Relaxed structures: MgScPtCu

One point defect at a time was put into MgScPtCu: Pt-on-Mg antisite; Cu vacancy; Pt vacancy. The perfect cell has 32 atoms. Its lattice was held, and the atoms relaxed.

MgScPtCu (F-43m), relaxed in r2SCAN+D3(BJ):
{"group": "F-43m", "cell": {"a": 6.346}, "sites": [["Cu", "4c", 0.25, 0.25, 0.25], ["Mg", "4b", 0, 0, 0.5], ["Pt", "4d", 0.25, 0.25, 0.75], ["Sc", "4a", 0, 0, 0]]}

A neutral Pt-on-Mg antisite in MgScPtCu (F-43m), 32-atom cell, relaxed in r2SCAN:
{"group": "F-43m", "cell": {"a": 12.783}, "sites": [["Cu", "16e", 0.1259, 0.1259, 0.8741], ["Cu", "16e", 0.1268, 0.1268, 0.3732], ["Mg", "4c", 0.25, 0.25, 0.25], ["Mg", "24f", 0, 0, 0.2495], ["Pt", "4d", 0.25, 0.25, 0.75], ["Pt", "16e", 0.1207, 0.1207, 0.6207], ["Pt", "16e", 0.1256, 0.1256, 0.1256], ["Sc", "4a", 0, 0, 0], ["Sc", "4b", 0, 0, 0.5], ["Sc", "24g", 0.0076, 0.25, 0.75]]}

A neutral Pt-on-Mg antisite in MgScPtCu (F-43m), 32-atom cell, relaxed in PBEsol:
{"group": "F-43m", "cell": {"a": 12.711}, "sites": [["Cu", "16e", 0.126, 0.126, 0.874], ["Cu", "16e", 0.1264, 0.1264, 0.3736], ["Mg", "4c", 0.25, 0.25, 0.25], ["Mg", "24f", 0, 0, 0.2495], ["Pt", "4d", 0.25, 0.25, 0.75], ["Pt", "16e", 0.1211, 0.1211, 0.6211], ["Pt", "16e", 0.1255, 0.1255, 0.1255], ["Sc", "4a", 0, 0, 0], ["Sc", "4b", 0, 0, 0.5], ["Sc", "24g", 0.0072, 0.25, 0.75]]}

A neutral Pt-on-Mg antisite in MgScPtCu (F-43m), 32-atom cell, relaxed in r2SCAN+D3(BJ):
{"group": "F-43m", "cell": {"a": 12.692}, "sites": [["Cu", "16e", 0.1255, 0.1255, 0.8745], ["Cu", "16e", 0.1268, 0.1268, 0.3732], ["Mg", "4c", 0.25, 0.25, 0.25], ["Mg", "24f", 0, 0, 0.2495], ["Pt", "4d", 0.25, 0.25, 0.75], ["Pt", "16e", 0.1207, 0.1207, 0.6207], ["Pt", "16e", 0.1256, 0.1256, 0.1256], ["Sc", "4a", 0, 0, 0], ["Sc", "4b", 0, 0, 0.5], ["Sc", "24g", 0.0074, 0.25, 0.75]]}

A neutral Cu vacancy in MgScPtCu (F-43m), 32-atom cell, relaxed in r2SCAN:
{"group": "F-43m", "cell": {"a": 12.783}, "sites": [["Cu", "4b", 0, 0, 0.5], ["Cu", "24g", 0.0022, 0.25, 0.25], ["Mg", "16e", 0.1254, 0.1254, 0.8746], ["Mg", "16e", 0.1265, 0.1265, 0.3735], ["Pt", "4c", 0.25, 0.25, 0.25], ["Pt", "4d", 0.25, 0.25, 0.75], ["Pt", "24f", 0, 0, 0.2527], ["Sc", "16e", 0.1218, 0.1218, 0.1218], ["Sc", "16e", 0.1258, 0.1258, 0.6258]]}

A neutral Cu vacancy in MgScPtCu (F-43m), 32-atom cell, relaxed in PBEsol:
{"group": "F-43m", "cell": {"a": 12.711}, "sites": [["Cu", "4b", 0, 0, 0.5], ["Cu", "24g", 0.0021, 0.25, 0.25], ["Mg", "16e", 0.1249, 0.1249, 0.8751], ["Mg", "16e", 0.1265, 0.1265, 0.3735], ["Pt", "4c", 0.25, 0.25, 0.25], ["Pt", "4d", 0.25, 0.25, 0.75], ["Pt", "24f", 0, 0, 0.253], ["Sc", "16e", 0.1218, 0.1218, 0.1218], ["Sc", "16e", 0.1259, 0.1259, 0.6259]]}

A neutral Cu vacancy in MgScPtCu (F-43m), 32-atom cell, relaxed in r2SCAN+D3(BJ):
{"group": "F-43m", "cell": {"a": 12.692}, "sites": [["Cu", "4b", 0, 0, 0.5], ["Cu", "24g", 0.0024, 0.25, 0.25], ["Mg", "16e", 0.1252, 0.1252, 0.8748], ["Mg", "16e", 0.1265, 0.1265, 0.3735], ["Pt", "4c", 0.25, 0.25, 0.25], ["Pt", "4d", 0.25, 0.25, 0.75], ["Pt", "24f", 0, 0, 0.2527], ["Sc", "16e", 0.1214, 0.1214, 0.1214], ["Sc", "16e", 0.1258, 0.1258, 0.6258]]}

A neutral Pt vacancy in MgScPtCu (F-43m), 32-atom cell, relaxed in r2SCAN:
{"group": "F-43m", "cell": {"a": 12.783}, "sites": [["Cu", "4a", 0, 0, 0], ["Cu", "4b", 0, 0, 0.5], ["Cu", "24g", 0.0043, 0.25, 0.25], ["Mg", "16e", 0.1246, 0.1246, 0.3754], ["Mg", "16e", 0.1255, 0.1255, 0.8745], ["Pt", "4c", 0.25, 0.25, 0.25], ["Pt", "24f", 0, 0, 0.2512], ["Sc", "16e", 0.1246, 0.1246, 0.1246], ["Sc", "16e", 0.126, 0.126, 0.626]]}

A neutral Pt vacancy in MgScPtCu (F-43m), 32-atom cell, relaxed in PBEsol:
{"group": "F-43m", "cell": {"a": 12.711}, "sites": [["Cu", "4a", 0, 0, 0], ["Cu", "4b", 0, 0, 0.5], ["Cu", "24g", 0.0047, 0.25, 0.25], ["Mg", "16e", 0.1247, 0.1247, 0.3753], ["Mg", "16e", 0.1262, 0.1262, 0.8738], ["Pt", "4c", 0.25, 0.25, 0.25], ["Pt", "24f", 0, 0, 0.2511], ["Sc", "16e", 0.1245, 0.1245, 0.1245], ["Sc", "16e", 0.1259, 0.1259, 0.6259]]}

A neutral Pt vacancy in MgScPtCu (F-43m), 32-atom cell, relaxed in r2SCAN+D3(BJ):
{"group": "F-43m", "cell": {"a": 12.692}, "sites": [["Cu", "4a", 0, 0, 0], ["Cu", "4b", 0, 0, 0.5], ["Cu", "24g", 0.0044, 0.25, 0.25], ["Mg", "16e", 0.1245, 0.1245, 0.3755], ["Mg", "16e", 0.1258, 0.1258, 0.8742], ["Pt", "4c", 0.25, 0.25, 0.25], ["Pt", "24f", 0, 0, 0.2511], ["Sc", "16e", 0.1246, 0.1246, 0.1246], ["Sc", "16e", 0.1267, 0.1267, 0.6267]]}
